TiNb2Mo9 (Immm)

This crystal was built from TiMo3 (Immm) by replacing 66.7% of the Ti by Hf in an ordered pattern, then replacing Hf by Nb.

We optimised the atoms and lattice with plane-wave r2SCAN, keeping the symmetry. For comparison we relaxed it with the hybrid HSE06, PBEsol and the machine-learned potential SevenNet-l3i5.

Computing times, on virtual CPUs of a shared AMD EPYC server
Method | k-points | One run
r2SCAN | 8×8×8 | 3 min on 2 CPUs
PBEsol | 8×8×8 | 1.8 min on 1 CPU
r2SCAN+SOC | 8×8×8 | 1.8 min on 6 CPUs
HSE06 | 8×8×8 | 1.8 min on 16 CPUs
HSEsol | 8×8×8 | 1.8 min on 16 CPUs
SevenNet-l3i5 | n/a | under 1 s on 1 CPU
One run is the wall time to compute the 12-atom cell from scratch, at fixed geometry with those k-points, plus any analysis of its bands, orbitals and charges, which differs between methods.

HSE06 tends to make a metal's bands too wide and its moments too large, so a GGA is often nearer to measurement. The density of states is a broadened average over interpolated bands, and can be 20% or more from the value at the Fermi level itself.

The crystal is orthorhombic (Immm). Its primitive cell in fractional coordinates:
a, b, c = 4.477, 6.918, 6.918 Å; α, β, γ = 93.1°, 108.88°, 71.12°
Nb 0 0.0016 0.0016
Nb 0 0.6651 0.6651
Ti 0 0.3333 0.3333
Mo 0.5 0.8333 0.8333
Mo 0.5 0.1674 0.1674
Mo 0.5 0.4992 0.4992
Mo 0.7465 0.7532 0.2463
Mo 0.7446 0.0887 0.578
Mo 0.7465 0.4204 0.9134
Mo 0.2554 0.578 0.0887
Mo 0.2535 0.9134 0.4204
Mo 0.2535 0.2463 0.7532

At 0 K, PBEsol finds no imaginary vibration at the zone centre.

Property | r2SCAN | HSE06 | PBEsol | SevenNet-l3i5
Formation energy (eV/atom) | −0.111 | −0.108 | −0.113 | −0.106
Volume per atom (Å³) | 15.96 | 15.73 | 15.62 | 16.22
Bulk modulus (GPa) | n/a | n/a | 250 | 221
Density of states within 0.4 eV of E_F (states/eV per atom) | 0.53 | 0.44 | 0.55 | n/a
Shear modulus (GPa) | n/a | n/a | 108 | 40
Debye temperature from elasticity (K) | n/a | n/a | 444 | 277
Highest phonon at Γ (cm⁻¹) | n/a | n/a | 287 | 226

It has no band gap in r2SCAN, and the states at the Fermi level are mainly Mo d. It has none in HSE06 or HSEsol either.